Relaxed structures: MgScAu4Zn2

The Sc and Zn atoms of MgScAu4Zn2 were arranged in different patterns on the sites that they share. All patterns used one cell of 16 atoms with 6 of these sites, and the atoms and the lattice relaxed.

MgScAu4Zn2 (R-3m), R-3m order with 100% unlike pairs, relaxed in r2SCAN (VASP):
{"group": "R-3m", "cell": {"a": 4.574, "c": 22.492}, "sites": [["Au", "6c", 0, 0, 0.1265], ["Au", "6c", 0, 0, 0.378], ["Mg", "3b", 0, 0, 0.5], ["Sc", "3a", 0, 0, 0], ["Zn", "6c", 0, 0, 0.2509]]}

MgScAu4Zn2 (R-3m), R-3m order with 100% unlike pairs, relaxed in PBEsol (VASP):
{"group": "R-3m", "cell": {"a": 4.545, "c": 22.299}, "sites": [["Au", "6c", 0, 0, 0.1262], ["Au", "6c", 0, 0, 0.3772], ["Mg", "3b", 0, 0, 0.5], ["Sc", "3a", 0, 0, 0], ["Zn", "6c", 0, 0, 0.2509]]}

MgScAu4Zn2 (R3m), R3m order with 75% unlike pairs, relaxed in PBEsol (VASP):
{"group": "R3m", "cell": {"a": 4.534, "c": 44.955}, "sites": [["Au", "3a", 0, 0, 0.063], ["Au", "3a", 0, 0, 0.1822], ["Au", "3a", 0, 0, 0.3123], ["Au", "3a", 0, 0, 0.44], ["Au", "3a", 0, 0, 0.5643], ["Au", "3a", 0, 0, 0.6895], ["Au", "3a", 0, 0, 0.811], ["Au", "3a", 0, 0, 0.9372], ["Mg", "3a", 0, 0, 0.2508], ["Mg", "3a", 0, 0, 0.7499], ["Sc", "3a", 0, 0, 0.0007], ["Sc", "3a", 0, 0, 0.873], ["Zn", "3a", 0, 0, 0.1231], ["Zn", "3a", 0, 0, 0.3756], ["Zn", "3a", 0, 0, 0.5013], ["Zn", "3a", 0, 0, 0.6259]]}

MgScAu4Zn2 (R3m), R3m order with 50% unlike pairs, relaxed in r2SCAN (VASP):
{"group": "R3m", "cell": {"a": 4.575, "c": 22.595}, "sites": [["Au", "3a", 0, 0, 0.13], ["Au", "3a", 0, 0, 0.3669], ["Au", "3a", 0, 0, 0.6243], ["Au", "3a", 0, 0, 0.8781], ["Mg", "3a", 0, 0, 0.5011], ["Sc", "3a", 0, 0, 0.7485], ["Zn", "3a", 0, 0, 0.0028], ["Zn", "3a", 0, 0, 0.2484]]}

MgScAu4Zn2 (R3m), R3m order with 50% unlike pairs, relaxed in PBEsol (VASP):
{"group": "R3m", "cell": {"a": 4.55, "c": 22.346}, "sites": [["Au", "3a", 0, 0, 0.121], ["Au", "3a", 0, 0, 0.3756], ["Au", "3a", 0, 0, 0.6329], ["Au", "3a", 0, 0, 0.8711], ["Mg", "3a", 0, 0, 0.4993], ["Sc", "3a", 0, 0, 0.2514], ["Zn", "3a", 0, 0, 0.7519], ["Zn", "3a", 0, 0, 0.9967]]}

MgScAu4Zn2 (R-3m), R-3m order with 50% unlike pairs, relaxed in PBEsol (VASP):
{"group": "R-3m", "cell": {"a": 4.525, "c": 45.218}, "sites": [["Au", "6c", 0, 0, 0.0691], ["Au", "6c", 0, 0, 0.1917], ["Au", "6c", 0, 0, 0.3144], ["Au", "6c", 0, 0, 0.4393], ["Mg", "3a", 0, 0, 0], ["Mg", "3b", 0, 0, 0.5], ["Sc", "6c", 0, 0, 0.3771], ["Zn", "6c", 0, 0, 0.1292], ["Zn", "6c", 0, 0, 0.2516]]}
